Magnetic moments of Tm3Co2Ni2C7 (Cmcm)

The starting structure is that of Nb3Co4B7 (Cmcm), with Nb replaced by Tm, the Co on one of its sites replaced by Ni, and B replaced by C.

VASP relaxed the atoms and the lattice in PBE, with PBE PAW potentials (C, Co, Ni_pv, Tm_3), a 520 eV cutoff, Gaussian smearing of 0.1 eV and 7×3×7 k-points along the computed cell's own vectors. The spins are collinear and spin–orbit coupling is left out, so no moment has an orbital part. An atom's moment is the part within a sphere round it, so the atoms' moments needn't add up to the cell's.

Computing times, on virtual CPUs of a shared Intel Xeon server
Method | k-points | Work | Runs | Total CPU time
PBE (VASP) | 7×3×7 | 1 cell of 28 atoms, relaxed | 5 | 7.7 h
A total includes any relaxation, mostly from another method's geometry, and further runs for band edges, spin states, other properties or references, whose cells and meshes can differ.

A machine-learned potential finds that the relaxed structure, once disturbed, distorts and gains about 91 meV per atom or more. The 4f electrons of Tm are frozen in the core, as in Tm³⁺, so no computed moment includes theirs. By Hund's rules the free ion has 7 μB, from spin and orbit together, and a crystal's field can lower that. The PBE formation energy is against the pure elements, each relaxed by the same method, and has no fitted corrections. In a test on known compounds, such values lay typically 0.05 eV per atom from measured enthalpies, and over 0.18 in one case of ten.

Net spin moment of the 28-atom cell, without the 4f electrons of Tm: PBE gives 0.00 μB
Formation energy: PBE gives 0.180 eV/atom
Volume: PBE gives 9.94 Å³ per atom

In PBE the state given has no atom with a moment of 0.1 μB or more, and no gap or one of under 0.1 eV. Its spins started with sizes of 2.5 μB on Co and 1.5 μB on Ni. The crystal was first relaxed from a start with parallel spins, and two other patterns of signs were then tried at that geometry. Both ended with much the same moments as the first. An order that wasn't tried may lie lower. The relaxation kept the symmetry of the atoms and their starting spins. Any distortions of under 0.02 Å were then averaged out.

As the formation energy is positive, the crystal is unstable against its elements in this method.

The crystal is orthorhombic, Cmcm (No. 63), with a = 3.623 Å, b = 18.174 Å, c = 8.449 Å. These and the sites are of the conventional cell, and the computed one has 28 atoms.

Element | Site | Position | Spin moment in PBE, without the 4f electrons of Tm (μB)
C | 4c | 0, 0.0455, 1/4 | 0.00
C | 8f | 0, 0.0925, 0.6582 | 0.00
C | 8f | 0, 0.7135, 0.1638 | 0.00
C | 8f | 0, 0.0113, 0.5917 | 0.00
Co | 4c | 0, 0.4527, 1/4 | 0.00
Co | 4c | 0, 0.1523, 1/4 | 0.00
Ni | 8f | 0, 0.2005, 0.5167 | 0.00
Tm | 4c | 0, 0.3025, 1/4 | 0.00
Tm | 8f | 0, 0.5864, 0.0588 | 0.00